Relaxed structures: Zn6SeTe5

In Zn6SeTe5, every Zn atom was replaced by Mg, Cd or Hg. Each began in the structure of Zn6SeTe5, and the atoms and the lattice relaxed within its symmetry.

Hg6SeTe5 (P-3m1), unstable to distortion according to a learned potential, relaxed in PBEsol (Quantum ESPRESSO):
{"group": "P-3m1", "cell": {"a": 4.21, "c": 20.629}, "sites": [["Hg", "2c", 0, 0, 0.2445], ["Hg", "2d", "1/3", "2/3", 0.4149], ["Hg", "2d", "1/3", "2/3", 0.925], ["Se", "1a", 0, 0, 0], ["Te", "1b", 0, 0, 0.5], ["Te", "2d", "1/3", "2/3", 0.1611], ["Te", "2d", "1/3", "2/3", 0.6697]]}
